CrMn2GaN (P4/mmm)

CrMn2GaN was modelled from CrMn2GaN (Pmm2; itself made from Mn3GaN by substitution) by rearranging the Cr and Mn atoms into a pattern of space group P4/mmm.

How was it computed?
Structure relaxed by LDA in a DFT program. Relaxed separately: the machine-learned potential SevenNet-l3i5.

Computing times, on virtual CPUs of a shared Intel Xeon (Granite Rapids) server
Method | k-points | One run
LDA | 8×8×4 | 2.1 min on 2 CPUs
SevenNet-l3i5 | n/a | under 1 s on 1 CPU
One run is the wall time to compute the 10-atom cell from scratch, at fixed geometry with those k-points, plus any analysis of its bands, orbitals and charges, which differs between methods.

The density of states is a broadened average over interpolated bands, and can be 20% or more from the value at the Fermi level itself. The formation energy's elemental references include antiferromagnetic fcc Mn. Bulk CrMn2GaN (P4/mmm order with 33% unlike pairs) was computed with parallel spins. At its relaxed geometry under LDA, the lower of two antiparallel starts ends within 15 meV per magnetic atom, so the true order is left open.

Where are the atoms?
The crystal is tetragonal, P4/mmm (No. 123), with a = 3.714 Å, c = 7.403 Å. Its sites are N 1c (1/2, 1/2, 0), 1d (1/2, 1/2, 1/2); Cr 2f (0, 1/2, 0); Mn 2h (1/2, 1/2, 0.252), 2e (0, 1/2, 1/2); Ga 2g (0, 0, 0.254).

What does the calculation predict?
Property | LDA | SevenNet-l3i5
Formation energy (eV/atom) | −0.464 | −0.364
Spin moment per atom (μB) | 0.41 | n/a
Volume per atom (Å³) | 10.21 | 10.85
Bulk modulus (GPa) | n/a | 188
Density of states within 0.4 eV of E_F (states/eV per atom) | 0.97 | n/a

It has no band gap in LDA, and the states at the Fermi level are mainly Mn d and Cr d. r2SCAN in a DFT program has no result, as it didn't converge within the allowed steps. The hybrid HSE03 in a DFT program has no result, as its electronic state failed the program's own checks.

What is known of its stability?
At 0 K, SevenNet-l3i5 finds it unstable, with imaginary vibration in a supercell of 40 atoms (down to 92i cm⁻¹).